Relaxed structures: ZrTiSe2Te2

Biaxial strain was applied to ZrTiSe2Te2 in the (001) plane. Positive strain is tensile. Indices refer to the conventional cell of the ordered crystal (P2/m). The atoms and the rest of the lattice relaxed, so that the only stress is the imposed one.

ZrTiSe2Te2 (P2/m), -0.8% biaxial strain in the (001) plane, relaxed in PBE+D3(BJ) (GPAW):
{"group": "P2/m", "cell": {"a": 6.215, "b": 3.646, "c": 6.435, "beta": 91.89}, "sites": [["Se", "2m", 0.2509, 0, 0.6871], ["Te", "2n", 0.2904, 0.5, 0.1671], ["Ti", "1a", 0, 0, 0], ["Zr", "1f", 0, 0.5, 0.5]]}

ZrTiSe2Te2 (P2/m), -1.6% biaxial strain in the (001) plane, relaxed in PBE+D3(BJ) (GPAW):
{"group": "P2/m", "cell": {"a": 6.165, "b": 3.617, "c": 6.459, "beta": 91.56}, "sites": [["Se", "2m", 0.2532, 0, 0.6867], ["Te", "2n", 0.2923, 0.5, 0.1665], ["Ti", "1a", 0, 0, 0], ["Zr", "1f", 0, 0.5, 0.5]]}

ZrTiSe2Te2 (P2/m), -2.4% biaxial strain in the (001) plane, relaxed in PBE+D3(BJ) (GPAW):
{"group": "P2/m", "cell": {"a": 6.115, "b": 3.587, "c": 6.487, "beta": 91.24}, "sites": [["Se", "2m", 0.2553, 0, 0.6864], ["Te", "2n", 0.2941, 0.5, 0.1659], ["Ti", "1a", 0, 0, 0], ["Zr", "1f", 0, 0.5, 0.5]]}

ZrTiSe2Te2 (P2/m), -2.4% biaxial strain in the (001) plane, other dimensions held, relaxed in PBE+D3(BJ) (GPAW):
{"group": "P2/m", "cell": {"a": 6.115, "b": 3.587, "c": 6.413, "beta": 92.17}, "sites": [["Se", "2m", 0.2566, 0, 0.6892], ["Te", "2n", 0.2954, 0.5, 0.1692], ["Ti", "1a", 0, 0, 0], ["Zr", "1f", 0, 0.5, 0.5]]}
